Crystal record: Ag2CrOF4 (Cmc21)

The starting structure is that of Li2VOF4 (Cmc21), with V replaced by Cr, and Li replaced by Ag.

Method
VASP relaxed the atoms and the lattice in PBE+U, with PBE PAW potentials (O, F, Cr_pv, Ag), a 520 eV cutoff, Gaussian smearing of 0.05 eV, U = 3.7 eV on Cr d and 7×7×2 k-points along the computed cell's own vectors. r2SCAN was run once at that geometry, with no U, from the same starting spins. Its potential for Cr has the 3p shell in the core. The spins are collinear and spin–orbit coupling is left out, so no moment has an orbital part. An atom's moment is the part within a sphere round it, so the atoms' moments needn't add up to the cell's. In a test, such moments on V to Ni lay typically 0.2 to 0.4 μB from measured ordered moments. In a test, a search of spin orders like the one below ended with antiparallel spins for three in four known antiferromagnets, and with parallel ones for seven in eight ferromagnets.

Computing times, on virtual CPUs of a shared Intel Xeon server
Method | k-points | Work | Runs | Total CPU time
PBE+U (VASP) | 7×7×2 | 1 cell of 16 atoms, relaxed | 8 | 18 h
r2SCAN (VASP) | 7×7×2 | 1 cell of 16 atoms, fixed geometry | 1 | 3 h
A total includes any relaxation, mostly from another method's geometry, and further runs for band edges, spin states, other properties or references, whose cells and meshes can differ.

A machine-learned potential finds that the relaxed structure, once disturbed, distorts and gains about 33 meV per atom or more. The atoms moved far, or the cell changed much in shape, as it relaxed. So its bonds may not be those of the starting structure. In a metal, r2SCAN tends to overstate moments. The PBE+U formation energy is against the pure elements, each relaxed by the same method but with no U on Cr. It includes the fitted corrections of Wang et al. (2021) that the Materials Project uses: −0.687 eV for each O, −0.462 eV for each F and −1.999 eV for each Cr. In a test on known compounds, such values lay typically 0.05 eV per atom from measured enthalpies, and over 0.18 in one case of ten. It doesn't show whether the crystal is stable against other compounds.

Structure
The crystal is orthorhombic (Cmc21). Its 16-atom cell in fractional coordinates:
a, b, c = 6.527, 6.527, 10.404 Å; α, β, γ = 90°, 90°, 146.59°
O 0.8212 0.1788 0.4262
O 0.1788 0.8212 0.9262
F 0.5304 0.4696 0.8428
F 0.4078 0.5922 0.5956
F 0.8095 0.1905 0.0125
F 0.2652 0.7348 0.2611
F 0.7348 0.2652 0.7611
F 0.1905 0.8095 0.5125
F 0.4696 0.5304 0.3428
F 0.5922 0.4078 0.0956
Cr 0.3342 0.6658 0.4329
Cr 0.6658 0.3342 0.9329
Ag 0.4078 0.5922 0.1053
Ag 0.3484 0.6516 0.8236
Ag 0.6516 0.3484 0.3236
Ag 0.5922 0.4078 0.6053

Spin moments in μB, in the same order of atoms:
PBE+U: −0.43 −0.43 0.00 0.00 −0.01 −0.02 −0.02 −0.01 0.00 0.00 2.61 2.61 −0.02 −0.12 −0.12 −0.02
r2SCAN: −0.37 −0.37 0.01 0.01 0.01 0.00 0.00 0.01 0.01 0.01 2.42 2.42 −0.01 −0.09 −0.09 −0.01

Results
Property | Method and value
Net spin moment of the 16-atom cell | PBE+U gives 4.00 μB, r2SCAN gives 4.00 μB
Formation energy | PBE+U gives −1.842 eV/atom
Volume | PBE+U gives 15.25 Å³ per atom

In PBE+U the state given has antiparallel spins that don't cancel, and no gap or one of under 0.1 eV. Its spins started with sizes of 4 μB on Cr. The crystal was first relaxed from a start with parallel spins, and one other pattern of signs was then tried at that geometry. The first state is the one given. The other had antiparallel spins that cancel, and lay 2 meV per atom of Cr above it. So small a difference leaves the true order open. The relaxation kept the symmetry of the atoms and their starting spins. Any distortions of under 0.02 Å were then averaged out.